Relaxed structures: Ta3W2

In Ta3W2, one W atom in 10 was replaced by Nb, Mo or Re. All runs used one cell of 25 atoms, in which the atoms and the lattice relaxed.

Ta3W2 (I4/mmm), relaxed in HSE12s:
{"group": "I4/mmm", "cell": {"a": 3.241, "c": 16.21}, "sites": [["Ta", "2a", 0, 0, 0], ["Ta", "4e", 0, 0, 0.1953], ["W", "4e", 0, 0, 0.3999]]}

Nb substituting for W in Ta3W2 (I4/mmm), 1 in 10, relaxed in r2SCAN:
{"group": "I4", "cell": {"a": 7.262, "c": 16.252}, "sites": [["Nb", "2a", 0, 0, 0.0003], ["Ta", "2a", 0, 0, 0.2038], ["Ta", "2a", 0, 0, 0.3998], ["Ta", "2a", 0, 0, 0.5963], ["Ta", "8c", 0.1003, 0.3, 0.7041], ["Ta", "8c", 0.101, 0.3022, 0.8994], ["Ta", "8c", 0.1011, 0.3028, 0.0965], ["W", "2a", 0, 0, 0.8003], ["W", "8c", 0.0999, 0.3, 0.2999], ["W", "8c", 0.1007, 0.2998, 0.4999]]}

Nb substituting for W in Ta3W2 (I4/mmm), 1 in 10, relaxed in PBEsol:
{"group": "I4", "cell": {"a": 7.214, "c": 16.151}, "sites": [["Nb", "2a", 0, 0, 0.0002], ["Ta", "2a", 0, 0, 0.2035], ["Ta", "2a", 0, 0, 0.3999], ["Ta", "2a", 0, 0, 0.5967], ["Ta", "8c", 0.1002, 0.3001, 0.7035], ["Ta", "8c", 0.1009, 0.3018, 0.8995], ["Ta", "8c", 0.101, 0.3022, 0.097], ["W", "2a", 0, 0, 0.8001], ["W", "8c", 0.0999, 0.3, 0.3], ["W", "8c", 0.1004, 0.2998, 0.4999]]}

Nb substituting for W in Ta3W2 (I4/mmm), 1 in 10, relaxed in HSE06:
{"group": "I4", "cell": {"a": 7.265, "c": 16.236}, "sites": [["Nb", "2a", 0, 0, 0.0006], ["Ta", "2a", 0, 0, 0.204], ["Ta", "2a", 0, 0, 0.3997], ["Ta", "2a", 0, 0, 0.5958], ["Ta", "8c", 0.1006, 0.3, 0.7048], ["Ta", "8c", 0.1009, 0.3024, 0.8994], ["Ta", "8c", 0.1012, 0.3033, 0.0958], ["W", "2a", 0, 0, 0.8007], ["W", "8c", 0.1, 0.3, 0.2998], ["W", "8c", 0.1013, 0.2999, 0.5]]}

Nb substituting for W in Ta3W2 (I4/mmm), 1 in 10, relaxed in HSE12s:
{"group": "I4", "cell": {"a": 7.264, "c": 16.226}, "sites": [["Nb", "2a", 0, 0, 0.0005], ["Ta", "2a", 0, 0, 0.2041], ["Ta", "2a", 0, 0, 0.3997], ["Ta", "2a", 0, 0, 0.5956], ["Ta", "8c", 0.1006, 0.2999, 0.705], ["Ta", "8c", 0.101, 0.3025, 0.8994], ["Ta", "8c", 0.1013, 0.3035, 0.0957], ["W", "2a", 0, 0, 0.8008], ["W", "8c", 0.1, 0.3, 0.2998], ["W", "8c", 0.1014, 0.2999, 0.5]]}

Mo substituting for W in Ta3W2 (I4/mmm), 1 in 10, relaxed in r2SCAN:
{"group": "I4", "cell": {"a": 7.245, "c": 16.227}, "sites": [["Mo", "2a", 0, 0, 0], ["Ta", "2a", 0, 0, 0.2046], ["Ta", "2a", 0, 0, 0.4], ["Ta", "2a", 0, 0, 0.5962], ["Ta", "8c", 0.0996, 0.2993, 0.0958], ["Ta", "8c", 0.0997, 0.2994, 0.9002], ["Ta", "8c", 0.1001, 0.3002, 0.7038], ["W", "2a", 0, 0, 0.7995], ["W", "8c", 0.0989, 0.2998, 0.5], ["W", "8c", 0.1001, 0.3002, 0.3001]]}

Mo substituting for W in Ta3W2 (I4/mmm), 1 in 10, relaxed in PBEsol:
{"group": "I4", "cell": {"a": 7.197, "c": 16.133}, "sites": [["Mo", "2a", 0, 0, 0], ["Ta", "2a", 0, 0, 0.2039], ["Ta", "2a", 0, 0, 0.4], ["Ta", "2a", 0, 0, 0.5967], ["Ta", "8c", 0.0996, 0.2993, 0.0963], ["Ta", "8c", 0.0997, 0.2994, 0.9002], ["Ta", "8c", 0.1001, 0.3002, 0.7033], ["W", "2a", 0, 0, 0.7997], ["W", "8c", 0.0991, 0.2999, 0.4999], ["W", "8c", 0.1001, 0.3002, 0.3002]]}

Mo substituting for W in Ta3W2 (I4/mmm), 1 in 10, relaxed in HSE06:
{"group": "I4", "cell": {"a": 7.246, "c": 16.212}, "sites": [["Mo", "2a", 0, 0, 0.0001], ["Ta", "2a", 0, 0, 0.2054], ["Ta", "2a", 0, 0, 0.4001], ["Ta", "2a", 0, 0, 0.5956], ["Ta", "8c", 0.0994, 0.2989, 0.0951], ["Ta", "8c", 0.0996, 0.2991, 0.9002], ["Ta", "8c", 0.1002, 0.3003, 0.7044], ["W", "2a", 0, 0, 0.7993], ["W", "8c", 0.0987, 0.2997, 0.5001], ["W", "8c", 0.1001, 0.3003, 0.3001]]}

Mo substituting for W in Ta3W2 (I4/mmm), 1 in 10, relaxed in HSE12s:
{"group": "I4", "cell": {"a": 7.245, "c": 16.2}, "sites": [["Mo", "2a", 0, 0, 0.0001], ["Ta", "2a", 0, 0, 0.2056], ["Ta", "2a", 0, 0, 0.4001], ["Ta", "2a", 0, 0, 0.5954], ["Ta", "8c", 0.0994, 0.2988, 0.0949], ["Ta", "8c", 0.0996, 0.299, 0.9002], ["Ta", "8c", 0.1002, 0.3004, 0.7046], ["W", "2a", 0, 0, 0.7992], ["W", "8c", 0.0987, 0.2997, 0.5001], ["W", "8c", 0.1001, 0.3003, 0.3001]]}

Re substituting for W in Ta3W2 (I4/mmm), 1 in 10, relaxed in r2SCAN:
{"group": "I4", "cell": {"a": 7.233, "c": 16.233}, "sites": [["Re", "2a", 0, 0, 0.9997], ["Ta", "2a", 0, 0, 0.2041], ["Ta", "2a", 0, 0, 0.4002], ["Ta", "2a", 0, 0, 0.5961], ["Ta", "8c", 0.0991, 0.2987, 0.0957], ["Ta", "8c", 0.0993, 0.2991, 0.9004], ["Ta", "8c", 0.1002, 0.2999, 0.7038], ["W", "2a", 0, 0, 0.8], ["W", "8c", 0.0993, 0.3001, 0.5], ["W", "8c", 0.1002, 0.3001, 0.3001]]}

Re substituting for W in Ta3W2 (I4/mmm), 1 in 10, relaxed in PBEsol:
{"group": "I4", "cell": {"a": 7.186, "c": 16.141}, "sites": [["Re", "2a", 0, 0, 0.9998], ["Ta", "2a", 0, 0, 0.2034], ["Ta", "2a", 0, 0, 0.4001], ["Ta", "2a", 0, 0, 0.5966], ["Ta", "8c", 0.0993, 0.2989, 0.0963], ["Ta", "8c", 0.0993, 0.2992, 0.9004], ["Ta", "8c", 0.1002, 0.2999, 0.7033], ["W", "2a", 0, 0, 0.8002], ["W", "8c", 0.0995, 0.3001, 0.4999], ["W", "8c", 0.1002, 0.3, 0.3001]]}

Re substituting for W in Ta3W2 (I4/mmm), 1 in 10, relaxed in HSE06:
{"group": "I4", "cell": {"a": 7.234, "c": 16.213}, "sites": [["Re", "2a", 0, 0, 0.9997], ["Ta", "2a", 0, 0, 0.2048], ["Ta", "2a", 0, 0, 0.4003], ["Ta", "2a", 0, 0, 0.5955], ["Ta", "8c", 0.0989, 0.2986, 0.0951], ["Ta", "8c", 0.0992, 0.299, 0.9004], ["Ta", "8c", 0.1001, 0.3, 0.7043], ["W", "2a", 0, 0, 0.7997], ["W", "8c", 0.0991, 0.3, 0.5001], ["W", "8c", 0.1002, 0.3001, 0.3001]]}

Re substituting for W in Ta3W2 (I4/mmm), 1 in 10, relaxed in HSE12s:
{"group": "I4", "cell": {"a": 7.232, "c": 16.205}, "sites": [["Re", "2a", 0, 0, 0.9997], ["Ta", "2a", 0, 0, 0.205], ["Ta", "2a", 0, 0, 0.4003], ["Ta", "2a", 0, 0, 0.5953], ["Ta", "8c", 0.0989, 0.2984, 0.0949], ["Ta", "8c", 0.0992, 0.2989, 0.9004], ["Ta", "8c", 0.1001, 0.3, 0.7045], ["W", "2a", 0, 0, 0.7997], ["W", "8c", 0.099, 0.3, 0.5001], ["W", "8c", 0.1002, 0.3001, 0.3001]]}
